Computed properties of AgNiZr2F11 (C2/m)

This crystal was built from AgPdZr2F11 (C2/m) by replacing Pd by Ni.

PBEsol: plane-wave DFT (Quantum ESPRESSO), gave the structure
HSE06: hybrid DFT (VASP), at the PBEsol geometry
LDA+U: local-orbital DFT (SIESTA; U = 5.5 eV on Cu 3d, U = 5.5 eV on Ni 3d), at the PBEsol geometry

Computing times, on virtual CPUs of a shared Intel Xeon server
Method | k-points | One run
PBEsol (Quantum ESPRESSO) | 5×5×3 | 3.9 min on 16 CPUs
LDA+U (SIESTA) | 5×5×3 | not given
r2SCAN (VASP) | 5×5×3 | not given
HSE06 (VASP) | 3×3×2 | not given
PBEsol+DMFT (w2dynamics) | 6×6×6 | not given
One run is the wall time to compute the 15-atom cell from scratch, at fixed geometry with those k-points, plus any analysis of its bands, orbitals and charges, which differs between methods. DMFT's k-points and times are for primitive cells, which can have fewer atoms, and one run covers its bands and all the iterations of its loop.

The spins were started parallel, and another order may lie lower.

The crystal is monoclinic (C2/m). Its primitive cell in extended XYZ format, in Å:
15
Lattice="-1.7502 -3.3908 -4.2509 -1.7502 3.3908 -4.2509 7.7212 0 0.4886" pbc="T T T"
F 2.11 0 -4.007
F -1.75 -1.133 -4.251
F -1.75 1.133 -4.251
F 4.184 0 -1.719
F 0.037 0 -6.294
F -0.103 0 -2.337
F 4.324 0 -5.676
F 0.651 -1.988 -4.298
F 3.57 1.988 -3.715
F 3.57 -1.988 -3.715
F 0.651 1.988 -4.298
Zr 4.145 0 -3.743
Zr 0.075 0 -4.27
Ni 3.861 0 0.244
Ag 0 0 0

Property | PBEsol | HSE06 | LDA+U
Band gap (eV) | 0.81 | 4.46 | 2.39
Formation energy (eV/atom) | −2.936 | n/a | n/a
Spin moment per atom (μB) | 0.13 | 0.13 | 0.13
Volume per atom (Å³) | 14.45 | n/a | n/a

In PBEsol the valence edge is mainly Ag d; the conduction edge is mainly Ni d. Dynamical mean-field theory (PBEsol+DMFT in w2dynamics; U = 8.9 eV and J = 0.93 eV on Ni d; a static U of 12 eV on F p) describes the paramagnet at 600 K. Such results depend on U and J, and a gap is typically 0.6 eV off. The paramagnet is an insulator, whose states are 0% Ni d just below the gap and 0% just above. It has a gap of about 2.3 eV and unscreened d moments of up to 1.9 μB.

At 0 K, the machine-learned potential SevenNet-0 finds it unstable, with imaginary vibration at the zone centre (down to 39i cm⁻¹).